Relaxed structures: HfPtGe2

Films of HfPtGe2 were cut with (010) or (100) faces. Each has the bulk's composition, and bare surfaces. Indices refer to the conventional cell of the ordered crystal (Pmn21). The in-plane lattice was held at the bulk's, and all atoms relaxed.

The (010) surface of HfPtGe2 (Pmn21), 11.5 Å film, relaxed in PBEsol:
16
Lattice="6.382 0 0 0 3.8129 0 0 0 23.2033" pbc="T T F"
Ge 2.467 1.906 6.608
Hf 5.477 1.906 7.091
Pt 1.111 0 7.56
Ge 3.802 0 8.193
Ge 0.445 1.906 9.296
Pt 4.308 1.906 10.079
Hf 2.102 0 10.293
Ge 5.816 0 10.993
Ge 2.625 1.906 12.211
Hf 5.293 1.906 12.91
Pt 1.117 0 13.124
Ge 3.636 0 13.907
Ge 0.611 1.906 15.011
Pt 4.302 1.906 15.644
Hf 2.286 0 16.112
Ge 5.658 0 16.595

The (010) surface of HfPtGe2 (Pmn21), 11.5 Å film, relaxed in r2SCAN:
16
Lattice="6.4704 0 0 0 3.8061 0 0 0 23.2033" pbc="T T F"
Ge 2.514 1.903 6.549
Hf 5.542 1.903 7.074
Pt 1.142 0 7.511
Ge 3.841 0 8.176
Ge 0.423 1.903 9.27
Pt 4.395 1.903 10.098
Hf 2.102 0 10.254
Ge 5.923 0 11.012
Ge 2.687 1.903 12.191
Hf 5.337 1.903 12.95
Pt 1.16 0 13.105
Ge 3.659 0 13.933
Ge 0.606 1.903 15.027
Pt 4.377 1.903 15.692
Hf 2.307 0 16.129
Ge 5.749 0 16.654

The (100) surface of HfPtGe2 (Pmn21), 7.6 Å film, relaxed in r2SCAN:
16
Lattice="5.8134 0 0 0 6.4704 0 0 0 18.7193" pbc="T T F"
Ge 2.134 2.719 6.307
Ge 5.106 0.395 6.472
Hf 1.547 5.37 6.706
Pt 4.194 4.416 6.769
Pt 1.306 1.149 8.248
Hf 4.123 2.135 8.267
Ge 0.468 3.747 8.486
Ge 3.561 5.951 8.54
Ge 5.346 0.512 10.233
Ge 2.253 2.716 10.179
Pt 4.507 4.384 10.471
Hf 1.691 5.371 10.452
Pt 1.62 1.181 11.95
Hf 4.266 2.134 12.014
Ge 0.708 3.63 12.247
Ge 3.68 5.954 12.412
